Orthorhombic Fe5Ni3 from first principles

The starting structure is that of Fe (Im-3m), with 3/8 of the Fe replaced by Ni in one ordered arrangement.

VASP relaxed the cell in PBEsol, with PBE PAW potentials (Fe, Ni), a 450 eV cutoff, Gaussian smearing of 0.1 eV. A copy was also relaxed with the machine-learned potential SevenNet-0.

Computing times, on virtual CPUs of a shared Intel Xeon server
Method | k-points | One run
PBEsol (VASP) | 9×9×8 | 3.9 min on 4 CPUs
SevenNet-0 | n/a | under 1 s on 1 CPU
One run is the wall time to compute the 8-atom cell from scratch, at fixed geometry with those k-points, plus any analysis of its bands, orbitals and charges, which differs between methods.

The density of states is a broadened average over interpolated bands, and can be 20% or more from the value at the Fermi level itself. The spins were started parallel, and another order may lie lower.

Property | Method and value
Formation energy (eV/atom) | PBEsol gives 0.028, SevenNet-0 gives −0.059
Spin moment per atom (μB) | PBEsol gives 1.81
Volume per atom (Å³) | PBEsol gives 10.92, SevenNet-0 gives 11.37
Bulk modulus (GPa) | SevenNet-0 gives 127
Density of states at E_F (states/eV per atom) | PBEsol gives 0.91

It has no band gap in PBEsol, and the states at the Fermi level are mainly Fe d and Ni d.

A sample of this composition has been made, with a cell that fits Fm-3m (Kądziołka-Gaweł et al., 2008).

At 0 K, SevenNet-0 finds no imaginary vibration in a supercell of 64 atoms. In PBEsol it is unstable against its elements.

The crystal is orthorhombic (C222). Its primitive cell in POSCAR format:
Fe5Ni3
1.0
-4.3525 0.0001 0
1.5622 -4.0625 0
0 0 4.9415
Fe Ni
5 3
Direct
0.5 0.5 0.5
0.5 0 0.241
0 0 0
0 0.5 0.759
0 0 0.5
0.5 0 0.7482
0 0.5 0.2518
0.5 0.5 0